Relaxed structures from a DFT study of interstitial Cl in Y3Al5O12 (Ia-3d)

They can include metastable forms and reference structures, such as a clean host or a free molecule. Learned potentials proposed many of the starting structures, and made any amorphous part.

A periodic cell (Al20ClO48Y12, charge -1), relaxed in r2SCAN:
81
Lattice="6.0052 6.0052 -6.0052 6.0052 6.0052 6.0052 6.0052 -6.0052 -6.0052" pbc="T T T"
Cl 11.428 1.285 -10.116
Al 10.473 -0.268 -8.9
O 13.289 2.543 -8.605
O 9.35 1.115 -8.325
Al 12.001 3.043 -7.525
O 8.451 3.381 -7.235
O 7.774 -0.359 -6.536
O 11.418 1.833 -6.373
O 12.57 4.259 -6.363
O 6.731 -4.051 -6.324
Al 9.078 -1.437 -6.012
Al 12.025 0.036 -5.952
Y 9.008 1.534 -5.988
Al 9.02 4.52 -6.014
Y 14.963 4.493 -6.041
O 6.617 1.898 -5.609
O 7.748 5.608 -5.436
O 13.776 6.38 -5.402
O 10.245 -0.315 -5.348
O 8.541 -2.544 -4.754
O 14.364 2.627 -4.81
O 9.641 3.409 -4.788
Y 6.345 -2.532 -4.522
Y 11.992 3.037 -4.498
Al 5.942 3.241 -4.481
O 6.408 -0.374 -4.189
O 12.383 0.647 -4.198
O 11.612 5.438 -4.208
O 5.694 4.971 -3.989
O 8.739 1.219 -3.6
O 15.201 4.761 -3.613
O 9.328 7.205 -3.639
O 4.76 2.433 -3.37
O 13.228 8.39 -3.365
O 7.331 3.429 -3.304
Al 3.02 -2.973 -3.001
Y 10.535 -0.003 -2.976
Y 4.489 0.086 -2.99
Al 9.053 2.982 -2.967
Al 14.967 3.01 -3.012
Y 7.459 5.873 -2.98
Al 10.475 6.028 -2.999
Y 13.494 6.03 -3.006
Al 9.042 8.998 -2.965
Al 7.547 0.13 -2.938
O 4.822 -2.288 -2.667
O 10.814 2.413 -2.592
O 13.182 3.63 -2.633
O 8.641 -1.151 -2.371
O 2.622 1.266 -2.383
O 9.383 4.796 -2.377
O 11.619 6.636 -1.784
O 6.368 0.653 -1.75
O 5.62 5.396 -1.608
Y 6.027 3.013 -1.497
Al 12.006 3.054 -1.462
Y 12.021 8.923 -1.54
O 9.571 8.576 -1.252
O 8.44 2.621 -1.196
O 3.601 3.424 -1.225
O 4.194 -0.313 -0.594
O 7.782 6.368 -0.591
O 10.24 0.393 -0.53
O 11.397 4.32 -0.36
Al 5.984 0.032 0.02
Y 2.958 1.533 0.008
Al 8.992 1.517 0.046
Y 9.003 4.515 0.028
Al 11.992 6.152 0.011
Al 8.982 7.508 -0.007
O 11.218 10.083 0.018
Al 11.964 11.806 0.004
O 5.39 1.819 0.382
O 6.635 4.23 0.418
O 10.215 6.418 0.625
O 9.4 2.723 1.231
Al 6.022 3.013 1.511
O 8.642 4.854 2.438
O 4.806 3.611 2.652
Al 7.511 6.056 3.017
O 6.396 5.459 4.221

A periodic cell (Al20ClO48Y12, charge +1), relaxed in r2SCAN:
81
Lattice="6.0052 6.0052 -6.0052 6.0052 6.0052 6.0052 6.0052 -6.0052 -6.0052" pbc="T T T"
O 11.649 0.636 -10.242
Al 10.509 0.074 -9.037
O 13.241 2.396 -8.686
O 9.362 1.261 -8.399
Al 12.037 3.039 -7.569
O 8.42 3.663 -7.286
O 7.758 -0.349 -6.678
O 11.324 1.843 -6.522
O 6.611 -4.259 -6.422
O 12.644 4.229 -6.406
Al 11.919 0.001 -6.171
Al 8.942 -1.514 -6.089
Y 14.987 4.531 -6.055
Y 9.01 1.483 -6.025
Al 17.967 5.978 -5.971
Al 9.081 4.533 -5.865
O 6.62 1.798 -5.654
O 10.154 -0.381 -5.56
O 7.787 5.624 -5.393
O 13.784 6.395 -5.416
O 8.388 -2.625 -4.835
O 14.5 2.742 -4.82
O 9.607 3.32 -4.767
Y 6.035 -3.011 -4.573
Y 11.927 3.118 -4.552
O 11.912 0.759 -4.484
Al 5.99 2.986 -4.494
O 6.411 -0.592 -4.272
O 11.638 5.407 -4.205
O 8.662 1.201 -3.612
O 15.374 4.907 -3.639
O 9.379 7.217 -3.623
O 4.743 2.391 -3.365
O 7.213 3.575 -3.376
O 13.213 8.444 -3.332
Y 4.554 -0.006 -3.092
Al 15.066 3.213 -3.074
Al 8.986 -2.997 -3.046
Al 7.514 0.003 -3.034
Al 8.999 2.98 -2.978
Y 7.507 6.016 -3.017
Al 10.488 5.996 -3
Y 13.481 6.051 -3.015
Y 10.494 -0.028 -2.948
O 4.84 -2.385 -2.715
O 13.255 3.653 -2.662
O 10.783 2.433 -2.629
O 8.623 -1.22 -2.419
O 9.342 4.796 -2.41
O 2.734 0.777 -2.052
O 5.625 5.383 -1.869
O 6.37 0.606 -1.825
O 11.604 6.605 -1.792
Y 6.001 2.992 -1.504
Al 12.037 2.991 -1.536
Y 11.833 8.908 -1.475
O 3.556 3.339 -1.279
O 9.575 8.63 -1.252
O 8.371 2.64 -1.219
O 10.207 0.364 -0.634
O 7.742 6.415 -0.582
O 4.3 -0.413 -0.485
O 11.417 4.212 -0.4
Al 6.028 0.023 -0.012
Al 8.997 1.495 -0.044
Y 8.978 4.512 -0.001
Al 12.009 5.985 -0.034
Al 8.989 7.527 0
Y 3.059 1.5 0.051
O 5.429 1.811 0.367
O 6.582 4.264 0.351
O 11.325 10.197 0.436
O 10.213 6.384 0.586
O 9.649 2.579 1.159
Al 6.011 3.044 1.501
O 8.729 4.647 2.349
Cl 7.256 6.901 2.539
O 4.751 3.613 2.596
Al 9.101 2.93 2.894
Al 7.875 5.175 3.793
O 6.231 5.16 4.335

A periodic cell (Al20ClO48Y12, charge +3), relaxed in r2SCAN:
81
Lattice="6.0052 6.0052 -6.0052 6.0052 6.0052 6.0052 6.0052 -6.0052 -6.0052" pbc="T T T"
O 11.329 -0.038 -10.02
Cl 10.98 1.243 -9.082
Al 10.527 -1.454 -8.727
O 13.213 2.412 -8.697
O 9.48 1.268 -8.575
Al 12.061 3.068 -7.486
O 8.452 3.373 -7.241
O 7.819 -0.261 -6.669
O 11.407 1.804 -6.417
O 12.632 4.264 -6.352
O 6.495 -4.209 -6.23
Al 8.998 -1.414 -6.034
Al 9.006 4.544 -6.019
Y 14.971 4.527 -6.021
Al 12 6.022 -5.984
Y 9.021 1.546 -5.915
O 6.647 1.827 -5.633
O 10.242 -0.342 -5.409
O 7.757 5.678 -5.403
O 13.79 6.458 -5.418
O 8.431 -2.575 -4.841
O 14.331 2.583 -4.805
O 9.631 3.428 -4.793
Y 6.115 -2.697 -4.529
Y 11.951 3.017 -4.506
Al 6.133 3.066 -4.53
O 6.391 -0.5 -4.239
O 12.368 0.634 -4.244
O 11.648 5.436 -4.216
O 15.105 4.705 -3.671
O 8.65 1.244 -3.624
O 9.359 7.235 -3.624
O 7.326 3.629 -3.369
O 4.871 2.81 -3.293
O 13.258 8.425 -3.339
Y 13.461 6.04 -3.052
Al 7.533 0.037 -3.006
Y 10.506 -0.012 -3.03
Y 4.513 0.052 -2.981
Al 14.717 2.94 -3.05
Al 9.075 3.023 -3.008
Al 10.52 6.051 -3.01
Y 7.588 5.937 -2.938
O 4.815 -2.3 -2.614
O 10.772 2.353 -2.632
O 13.094 3.564 -2.596
O 8.619 -1.208 -2.422
O 2.633 1.256 -2.374
O 9.426 4.816 -2.384
O 6.382 0.619 -1.796
O 11.629 6.684 -1.799
O 5.753 5.15 -1.662
Al 11.912 2.975 -1.454
Y 11.987 9.004 -1.506
Y 6.328 2.858 -1.364
O 3.578 3.579 -1.362
O 8.52 2.651 -1.208
O 9.585 8.673 -1.219
O 4.208 -0.315 -0.606
O 10.245 0.357 -0.578
O 7.808 6.374 -0.632
O 11.418 4.303 -0.391
Y 3.005 1.54 0.028
Al 9.075 1.526 0.039
Y 9.071 4.565 0.006
Al 6.039 5.977 0.023
Al 12.016 6.099 -0.04
Al 9 7.526 -0.021
O 11.457 10.239 0.34
O 5.375 1.816 0.388
O 6.723 4.189 0.455
O 10.252 6.469 0.64
O 9.627 2.72 1.229
Al 6.01 3.01 1.539
O 8.671 4.899 2.379
O 4.788 3.615 2.643
Al 3.023 3.019 2.995
Al 8.94 3.203 2.956
Al 7.5 6.063 2.959
O 6.401 5.416 4.162
Al 6.025 5.964 5.862

A periodic cell (Al20ClO48Y12, atomic moments summing to 0.9 μB), relaxed in r2SCAN:
81
Lattice="6.0052 6.0052 -6.0052 6.0052 6.0052 6.0052 6.0052 -6.0052 -6.0052" pbc="T T T"
Cl 11.365 0.983 -10.227
Al 10.402 -0.296 -8.724
O 13.252 2.435 -8.625
O 9.353 1.136 -8.293
Al 12.012 3.021 -7.505
O 8.439 3.4 -7.225
O 7.774 -0.328 -6.559
O 6.642 -4.163 -6.384
O 12.601 4.261 -6.381
O 11.409 1.85 -6.333
Al 9.029 -1.432 -5.989
Y 9.002 1.554 -5.972
Al 9.004 4.541 -6
Y 14.985 4.536 -6.034
Al 12.047 0.066 -5.906
O 6.577 1.885 -5.634
O 7.73 5.647 -5.425
O 13.796 6.408 -5.409
O 10.227 -0.321 -5.344
O 8.446 -2.577 -4.784
O 14.385 2.651 -4.805
O 9.626 3.431 -4.777
Y 6.197 -2.636 -4.509
Al 5.949 3.143 -4.48
Y 11.999 3.067 -4.496
O 6.396 -0.449 -4.202
O 12.394 0.678 -4.202
O 11.625 5.449 -4.221
O 8.715 1.217 -3.602
O 5.678 4.709 -3.619
O 15.209 4.781 -3.615
O 9.347 7.231 -3.632
O 4.742 2.358 -3.374
O 7.322 3.363 -3.323
O 13.231 8.412 -3.348
Al 3.021 -2.978 -2.994
Y 10.51 -0.005 -3.033
Y 4.5 0.079 -2.986
Al 7.534 0.095 -2.963
Al 9.065 2.997 -2.969
Al 14.965 3.006 -3.018
Al 10.487 6.038 -3.008
Y 13.477 6.061 -3.006
Al 9.022 9.013 -2.977
Y 7.507 5.993 -2.914
O 4.827 -2.361 -2.664
O 10.805 2.433 -2.623
O 13.198 3.632 -2.623
O 8.619 -1.19 -2.404
O 2.614 1.261 -2.365
O 9.365 4.823 -2.389
O 6.38 0.651 -1.761
O 11.615 6.655 -1.792
Y 6.036 3.014 -1.49
Al 11.999 3.046 -1.492
O 5.666 5.48 -1.544
Y 12.008 8.998 -1.518
O 8.434 2.673 -1.194
O 3.623 3.481 -1.239
O 9.605 8.648 -1.223
O 10.217 0.423 -0.678
O 4.2 -0.314 -0.591
O 7.811 6.407 -0.574
O 11.414 4.293 -0.375
Al 6.001 0.038 0.004
Y 2.989 1.54 0.001
Al 9.006 1.54 0.008
Y 9.006 4.534 0.034
Al 11.997 6.122 -0.005
Al 9.022 7.537 0.006
O 11.341 10.266 0.176
O 5.39 1.829 0.371
O 6.649 4.246 0.438
O 10.231 6.412 0.614
O 9.488 2.714 1.227
Al 6.022 3.018 1.515
O 8.673 4.848 2.418
O 4.784 3.609 2.634
Al 7.535 6.055 2.968
O 6.404 5.403 4.125
Al 6.041 5.997 5.782

A periodic cell (Al20ClO48Y12, charge +2, atomic moments summing to 0.9 μB), relaxed in r2SCAN:
81
Lattice="6.0052 6.0052 -6.0052 6.0052 6.0052 6.0052 6.0052 -6.0052 -6.0052" pbc="T T T"
O 11.649 0.637 -10.25
Al 9.072 -2.758 -9.06
Al 10.51 0.072 -9.048
O 13.238 2.389 -8.672
O 9.37 1.253 -8.389
Al 12.04 3.028 -7.552
O 8.411 3.635 -7.257
O 7.766 -0.353 -6.671
O 11.337 1.822 -6.477
O 6.611 -4.248 -6.423
O 12.64 4.229 -6.399
Al 11.923 -0.03 -6.177
Al 8.951 -1.512 -6.068
Y 14.984 4.539 -6.054
Y 8.992 1.479 -6.014
Al 17.971 6.006 -5.983
Al 9.081 4.538 -5.851
O 6.613 1.794 -5.651
O 10.168 -0.381 -5.513
O 7.786 5.635 -5.412
O 13.779 6.399 -5.424
O 8.387 -2.623 -4.821
O 14.465 2.687 -4.79
O 9.606 3.323 -4.76
Y 6.04 -3.009 -4.56
O 11.983 0.769 -4.476
Al 5.989 2.999 -4.506
Y 11.894 3.178 -4.535
O 6.407 -0.598 -4.265
O 11.63 5.425 -4.209
O 15.373 4.91 -3.67
O 8.652 1.202 -3.616
O 9.371 7.217 -3.616
O 4.731 2.406 -3.376
O 7.211 3.583 -3.384
O 13.218 8.444 -3.333
Y 4.569 -0.01 -3.105
Al 8.979 -3 -3.039
Al 7.51 0.002 -3.029
Y 10.46 -0.037 -2.978
Al 8.992 2.98 -2.976
Y 7.497 6.008 -3.021
Al 10.484 6.003 -2.994
Y 13.483 6.062 -3.018
O 4.834 -2.4 -2.694
O 13.251 3.655 -2.668
O 10.789 2.418 -2.633
O 8.618 -1.222 -2.409
O 9.347 4.792 -2.413
O 2.683 0.757 -2.073
O 5.61 5.375 -1.871
O 6.362 0.612 -1.829
O 11.605 6.61 -1.789
Y 6.006 2.991 -1.511
Al 12.03 3.001 -1.531
Y 11.835 8.897 -1.484
O 3.553 3.341 -1.271
O 8.368 2.638 -1.225
O 9.569 8.635 -1.234
O 10.205 0.356 -0.646
O 7.743 6.394 -0.592
O 4.283 -0.402 -0.505
O 11.413 4.216 -0.397
Al 8.998 1.493 -0.051
Al 6.022 0.036 -0.021
Y 8.99 4.498 -0.011
Al 12.011 5.983 -0.03
Al 8.99 7.502 -0.017
Y 3.05 1.513 0.071
O 5.422 1.814 0.361
O 6.58 4.262 0.355
O 11.352 10.21 0.387
O 10.212 6.377 0.588
O 9.655 2.573 1.154
Al 6.007 3.039 1.5
O 8.731 4.639 2.357
Cl 7.318 6.944 2.492
O 4.752 3.607 2.608
Al 9.113 2.909 2.885
Al 7.922 5.116 3.828
O 6.26 5.24 4.264

A periodic cell (Al20ClO48Y12, charge +3), relaxed in r2SCAN:
81
Lattice="6.0052 6.0052 -6.0052 6.0052 6.0052 6.0052 6.0052 -6.0052 -6.0052" pbc="T T T"
O 11.672 0.693 -10.227
Al 10.528 0.083 -9.036
O 13.291 2.404 -8.672
O 9.306 1.3 -8.544
Al 12.083 3.115 -7.584
O 8.405 3.44 -7.359
O 7.829 -0.323 -6.635
O 11.356 1.954 -6.487
O 6.623 -4.155 -6.409
O 12.688 4.275 -6.435
Al 11.944 0.326 -6.113
Y 8.965 1.582 -6.088
Al 9.009 4.552 -6.087
Al 9.07 -1.456 -6.025
Y 15.028 4.568 -6.038
Al 6.094 0.057 -5.945
O 6.597 1.876 -5.773
O 10.283 -0.274 -5.479
O 7.805 5.693 -5.437
O 13.797 6.431 -5.384
O 9.578 3.432 -4.851
O 8.46 -2.608 -4.814
O 14.428 2.681 -4.826
Y 6.096 -2.94 -4.555
Al 6.001 3.047 -4.563
Y 12.02 3.054 -4.573
O 12.381 0.723 -4.304
O 11.689 5.35 -4.314
O 6.425 -0.548 -4.247
O 8.632 1.268 -3.695
O 9.654 7.267 -3.702
O 15.479 4.807 -3.639
O 4.82 2.406 -3.423
O 7.186 3.643 -3.407
Al 10.459 5.777 -3.198
Al 3.185 -2.87 -3.074
Y 4.537 0.063 -3.051
Y 10.498 0.098 -3.062
Al 8.957 3.005 -3.07
Al 7.523 0.079 -3.027
Y 13.608 5.807 -3.039
Y 7.487 6.04 -3.042
Al 8.959 -2.847 -2.949
O 4.891 -2.316 -2.72
O 10.79 2.482 -2.69
O 13.262 3.61 -2.684
O 12.104 7.426 -2.592
O 9.298 4.779 -2.462
O 8.624 -1.117 -2.387
O 2.662 1.292 -2.448
O 6.392 0.667 -1.823
O 5.665 5.484 -1.768
O 11.534 6.294 -1.832
Y 5.984 2.952 -1.564
Al 12.033 3.024 -1.565
Y 12.094 9.391 -1.496
O 8.387 2.674 -1.258
O 3.647 3.438 -1.268
O 9.613 8.676 -1.24
O 4.225 -0.362 -0.698
O 10.232 0.446 -0.63
O 7.784 6.343 -0.578
O 11.49 4.285 -0.437
Y 2.961 1.536 -0.164
Al 6.031 0.001 -0.091
Y 9.266 4.553 -0.147
Al 11.996 0.12 -0.006
Al 8.996 1.561 -0.016
Al 9.027 7.545 -0.021
O 5.311 1.738 0.271
O 11.423 10.333 0.359
O 10.291 6.438 0.542
Cl 6.821 4.008 0.868
O 9.67 2.731 1.149
Al 5.236 2.206 1.931
O 7.071 2.88 2.039
O 8.724 4.893 2.397
O 4.699 3.698 2.679
Al 7.542 6.119 2.908
Al 9.062 9.033 2.942
O 6.4 5.569 4.151

A periodic cell (Al20ClO48Y12, charge +2, atomic moments summing to 0.9 μB), relaxed in r2SCAN:
81
Lattice="6.0052 6.0052 -6.0052 6.0052 6.0052 6.0052 6.0052 -6.0052 -6.0052" pbc="T T T"
O 11.659 0.659 -10.258
Al 10.525 -0.004 -9.096
Al 9.099 2.937 -9.062
Al 9.006 -2.943 -8.997
O 13.297 2.439 -8.676
O 9.438 1.225 -8.456
Al 12.075 3.001 -7.525
O 8.465 3.402 -7.256
O 7.963 -0.345 -6.686
O 6.586 -4.16 -6.389
O 11.469 1.799 -6.357
O 12.633 4.271 -6.437
Al 9.114 -1.492 -6.055
Al 6.309 -0.014 -6.13
Y 9.112 1.539 -6.05
Al 9.022 4.549 -6.02
Y 15.008 4.522 -6.006
O 6.717 1.793 -5.712
O 10.298 -0.354 -5.406
O 7.808 5.687 -5.445
O 13.83 6.399 -5.433
O 8.418 -2.581 -4.865
O 9.618 3.41 -4.825
O 14.184 2.786 -4.727
Al 6.025 2.985 -4.564
Y 6.023 -2.95 -4.532
Y 11.927 3.208 -4.499
O 6.354 -0.502 -4.304
O 11.66 5.455 -4.275
O 8.691 1.218 -3.691
O 15.404 4.794 -3.678
O 9.425 7.273 -3.623
O 4.782 2.377 -3.447
O 7.241 3.602 -3.427
O 13.297 8.41 -3.441
Al 9.036 -2.942 -3.159
Al 7.54 0.032 -3.077
Al 9.003 2.993 -3.076
Y 7.517 6.048 -3.06
Y 13.577 6.04 -3.099
Y 10.53 0.017 -3.036
Al 10.563 6.06 -3.036
Y 4.55 -0.022 -2.872
O 4.846 -2.416 -2.662
O 10.813 2.419 -2.662
O 13.219 3.709 -2.6
O 8.679 -1.192 -2.48
O 9.415 4.82 -2.476
O 2.655 1.284 -2.333
O 5.59 5.342 -1.889
O 11.795 6.595 -1.867
O 6.439 0.625 -1.828
Y 6.016 2.982 -1.58
Y 12.19 9.119 -1.584
Al 12.012 3.059 -1.517
O 9.84 8.859 -1.402
O 8.424 2.605 -1.304
O 3.677 3.386 -1.253
O 7.623 6.298 -0.718
O 4.245 -0.345 -0.613
O 10.225 0.373 -0.625
O 11.421 4.346 -0.404
Cl 9.955 7.565 -0.358
Y 9.031 4.477 -0.255
Al 5.924 5.893 -0.175
Al 6.051 0.041 -0.044
Al 11.995 0.039 0.004
Y 3.033 1.538 -0.018
Al 9.03 1.523 -0.044
O 5.429 1.795 0.316
O 6.648 4.199 0.289
O 11.446 10.233 0.341
Al 8.057 7.151 0.754
O 9.627 2.721 1.135
O 9.411 6.082 1.245
Al 6.065 3 1.436
O 6.635 6.629 1.749
O 4.861 3.667 2.54
O 8.586 4.728 2.729
Al 7.535 6.07 3.176
O 6.341 5.448 4.237

A periodic cell (Al20ClO48Y12, charge +1), relaxed in r2SCAN:
81
Lattice="6.0052 6.0052 -6.0052 6.0052 6.0052 6.0052 6.0052 -6.0052 -6.0052" pbc="T T T"
O 11.679 0.585 -10.179
Al 10.498 0.026 -8.998
Al 14.971 3.005 -8.927
O 13.217 2.385 -8.569
O 9.37 1.251 -8.431
Al 12.004 3.049 -7.477
O 8.416 3.393 -7.244
O 7.818 -0.307 -6.615
O 11.407 1.819 -6.362
O 12.598 4.276 -6.363
O 6.611 -4.243 -6.348
Al 6.117 0.08 -5.968
Al 11.965 0.071 -5.961
Y 9.026 1.524 -6.011
Al 9.008 4.51 -6.017
Y 14.991 4.487 -5.994
Al 6.04 5.96 -5.973
Al 8.95 -1.466 -5.939
O 6.691 1.826 -5.609
O 10.164 -0.319 -5.358
O 7.793 5.598 -5.352
O 13.835 6.414 -5.383
O 14.322 2.64 -4.792
O 9.603 3.392 -4.789
O 8.397 -2.627 -4.733
Al 6.035 2.996 -4.473
Y 11.986 3.045 -4.497
Y 6.077 -3.023 -4.446
O 6.393 -0.556 -4.182
O 12.359 0.626 -4.206
O 11.642 5.462 -4.22
O 8.653 1.238 -3.594
O 15.38 4.797 -3.589
O 9.337 7.214 -3.557
O 4.691 2.407 -3.457
O 13.18 8.414 -3.378
O 7.184 3.556 -3.238
Y 4.5 -0.012 -2.958
Y 10.507 0 -2.968
Al 9.046 2.993 -3.037
Al 14.896 2.998 -3.047
Al 10.514 6.031 -2.996
Y 13.506 6.025 -2.99
Al 7.5 0.069 -2.948
Y 7.509 5.949 -2.91
O 10.85 2.389 -2.65
O 13.195 3.644 -2.661
O 4.808 -2.353 -2.614
O 2.609 1.212 -2.411
O 9.43 4.769 -2.387
O 8.597 -1.18 -2.343
O 6.343 0.713 -1.763
O 11.635 6.626 -1.76
O 5.58 5.423 -1.731
Y 5.51 3.068 -1.594
Al 12.062 2.97 -1.501
Y 12.026 9.032 -1.455
O 8.852 2.496 -1.214
O 3.405 3.385 -1.203
O 9.568 8.636 -1.162
O 4.195 -0.357 -0.618
O 10.296 0.274 -0.552
O 7.824 6.274 -0.517
Cl 7.497 3.297 -0.254
O 11.604 4.24 -0.349
Al 5.992 0.046 0.002
Y 9.505 4.633 -0.037
Al 8.973 7.511 0.042
Al 9.196 1.421 0.146
Y 2.923 1.469 0.055
O 5.239 1.779 0.381
O 11.444 10.204 0.405
O 6.153 4.252 0.548
O 10.318 6.495 0.631
O 9.766 2.653 1.256
Al 5.807 2.885 1.618
O 8.663 4.796 2.324
O 4.709 3.588 2.762
Al 9.017 3.033 2.989
Al 7.507 5.983 2.968
O 6.409 5.378 4.216

A periodic cell (Al20ClO48Y12, charge +1), relaxed in r2SCAN:
81
Lattice="6.0052 6.0052 -6.0052 6.0052 6.0052 6.0052 6.0052 -6.0052 -6.0052" pbc="T T T"
O 11.65 0.615 -10.205
Al 10.52 0.007 -8.983
Al 14.914 2.917 -8.918
O 13.184 2.403 -8.613
O 9.401 1.227 -8.372
Al 11.995 3.051 -7.496
O 8.397 3.393 -7.207
O 7.728 -0.328 -6.624
O 6.561 -4.237 -6.417
O 11.432 1.839 -6.367
O 12.625 4.245 -6.361
Al 8.84 -1.553 -6.114
Al 12.098 0.091 -6.087
Y 8.967 1.559 -6.007
Al 9.016 4.522 -6.002
Y 15.001 4.504 -5.965
Al 6.017 5.995 -5.949
O 10.209 -0.29 -5.806
O 6.607 1.799 -5.614
O 7.782 5.631 -5.409
O 13.777 6.399 -5.364
O 8.242 -2.684 -4.845
O 14.39 2.645 -4.762
O 9.61 3.395 -4.786
Y 5.966 -3.019 -4.495
Cl 10.505 -1.461 -4.458
Al 5.988 3.004 -4.485
Y 12.015 3.043 -4.495
O 6.382 -0.598 -4.212
O 12.309 0.641 -4.21
O 11.629 5.425 -4.206
O 8.668 1.212 -3.637
O 15.387 4.804 -3.585
O 9.302 7.189 -3.613
O 4.778 2.399 -3.363
O 7.22 3.6 -3.375
O 13.283 8.387 -3.329
Al 3.021 -2.982 -2.982
Y 4.504 0.009 -2.993
Al 7.531 -0.019 -3.011
Al 15.003 2.996 -2.999
Al 8.986 3.06 -3.013
Y 7.503 5.982 -3.026
Al 10.49 6.028 -2.996
Y 13.506 6.017 -2.985
O 4.78 -2.362 -2.621
Y 10.503 0.37 -2.633
O 10.789 2.533 -2.61
O 13.238 3.643 -2.608
O 8.7 -1.208 -2.363
O 2.602 1.208 -2.404
O 9.359 4.808 -2.386
O 6.401 0.598 -1.795
O 5.702 5.393 -1.815
O 11.609 6.639 -1.775
Y 6.016 2.992 -1.515
Al 12.031 3.067 -1.476
Y 12.043 9.003 -1.439
O 8.446 2.59 -1.235
O 3.582 3.341 -1.227
O 9.576 8.646 -1.168
O 4.22 -0.362 -0.604
O 7.821 6.402 -0.6
O 10.218 0.389 -0.47
O 11.407 4.241 -0.34
Al 6.005 0.004 -0.009
Y 2.983 1.486 -0.008
Y 9.04 4.516 -0.017
Al 11.983 6.025 0.021
Al 9.013 7.518 0.046
Al 8.979 1.526 0.064
O 5.418 1.775 0.338
O 6.767 4.158 0.319
O 11.401 10.228 0.394
O 10.224 6.389 0.64
O 9.602 2.662 1.239
Al 6.167 2.89 1.45
O 8.623 4.798 2.406
O 4.798 3.193 2.714
Al 7.473 5.999 2.984
O 6.336 5.37 4.214

A periodic cell (Al20ClO48Y12, charge -1), relaxed in r2SCAN:
81
Lattice="6.0052 6.0052 -6.0052 6.0052 6.0052 6.0052 6.0052 -6.0052 -6.0052" pbc="T T T"
O 11.624 0.651 -10.185
Al 10.515 0.008 -8.978
O 13.209 2.45 -8.593
O 9.386 1.199 -8.393
Al 12.018 3.04 -7.437
O 8.357 3.133 -7.222
O 7.774 -0.375 -6.536
O 6.563 -4.255 -6.38
Al 9.286 4.394 -6.356
O 11.448 1.79 -6.326
O 12.686 4.233 -6.334
Al 8.995 -1.524 -5.967
Y 14.971 4.529 -6.038
Al 5.981 0.013 -5.942
Al 12.006 0.01 -5.893
Y 8.988 1.469 -5.937
Al 12.126 6.071 -5.906
O 6.579 1.795 -5.586
O 10.212 -0.387 -5.358
O 13.822 6.414 -5.322
Cl 7.784 5.402 -5.088
O 9.696 3.352 -4.875
O 8.368 -2.68 -4.798
O 14.401 2.752 -4.823
Y 6 -2.994 -4.472
Al 5.993 3.018 -4.465
Y 12.041 3.024 -4.45
O 6.331 -0.617 -4.16
O 12.383 0.581 -4.12
O 11.719 5.42 -4.114
O 8.636 1.233 -3.592
O 15.386 4.83 -3.593
O 9.386 7.256 -3.556
O 13.196 8.39 -3.371
O 4.79 2.448 -3.336
O 7.218 3.523 -3.304
Al 7.482 0.027 -2.987
Y 10.493 0.012 -3.019
Al 9.007 3.042 -3.001
Al 15.028 3.103 -3.034
Al 10.513 6.028 -2.985
Al 14.972 8.981 -3.006
Y 4.398 0.033 -2.899
Y 13.512 6.014 -2.909
Y 7.508 6.194 -2.676
O 10.782 2.452 -2.615
O 13.217 3.688 -2.574
O 4.729 -2.368 -2.492
O 8.622 -1.209 -2.421
O 9.347 4.836 -2.381
O 6.42 0.659 -1.748
O 5.626 5.441 -1.724
O 11.622 6.619 -1.725
O 2.603 -0.431 -1.454
Y 6.022 3.019 -1.481
Al 12.006 3.026 -1.477
Y 11.989 9.005 -1.475
O 8.414 2.689 -1.165
O 3.621 3.405 -1.2
O 9.601 8.644 -1.202
O 10.121 0.42 -0.613
O 7.798 6.421 -0.478
O 4.505 -0.354 -0.368
O 11.4 4.218 -0.319
Y 3.062 1.436 -0.181
Al 11.785 0.05 -0.033
Al 8.972 1.554 0.041
Y 9.017 4.53 0.072
Al 9.033 7.557 0.08
O 5.435 1.84 0.39
O 6.599 4.247 0.381
O 11.314 10.231 0.417
O 10.225 6.407 0.658
O 9.648 2.627 1.255
Al 6.002 3.046 1.521
O 8.587 4.739 2.267
O 4.773 3.623 2.634
Al 3.021 3.018 2.983
Al 7.55 5.96 3.189
O 8.591 7.447 3.37
O 6.163 5.367 4.259
